Relaxed structures: Sr2HfTiO6

Hydrostatic pressure was applied to Sr2HfTiO6. The atoms and the lattice relaxed at each pressure.

Sr2HfTiO6 (P4/mmm), at 2.5 GPa, relaxed in PBEsol (VASP):
{"group": "P4/mmm", "cell": {"a": 3.997, "c": 7.926}, "sites": [["Hf", "1a", 0, 0, 0], ["O", "2e", 0, 0.5, 0.5], ["O", "2f", 0, 0.5, 0], ["O", "2g", 0, 0, 0.2596], ["Sr", "2h", 0.5, 0.5, 0.2617], ["Ti", "1b", 0, 0, 0.5]]}

Sr2HfTiO6 (P4/mmm), at 5 GPa, relaxed in PBEsol (VASP):
{"group": "P4/mmm", "cell": {"a": 3.98, "c": 7.893}, "sites": [["Hf", "1a", 0, 0, 0], ["O", "2e", 0, 0.5, 0.5], ["O", "2f", 0, 0.5, 0], ["O", "2g", 0, 0, 0.2596], ["Sr", "2h", 0.5, 0.5, 0.2614], ["Ti", "1b", 0, 0, 0.5]]}

Sr2HfTiO6 (P4/mmm), at 10 GPa, relaxed in PBEsol (VASP):
{"group": "P4/mmm", "cell": {"a": 3.948, "c": 7.831}, "sites": [["Hf", "1a", 0, 0, 0], ["O", "2e", 0, 0.5, 0.5], ["O", "2f", 0, 0.5, 0], ["O", "2g", 0, 0, 0.2595], ["Sr", "2h", 0.5, 0.5, 0.2609], ["Ti", "1b", 0, 0, 0.5]]}
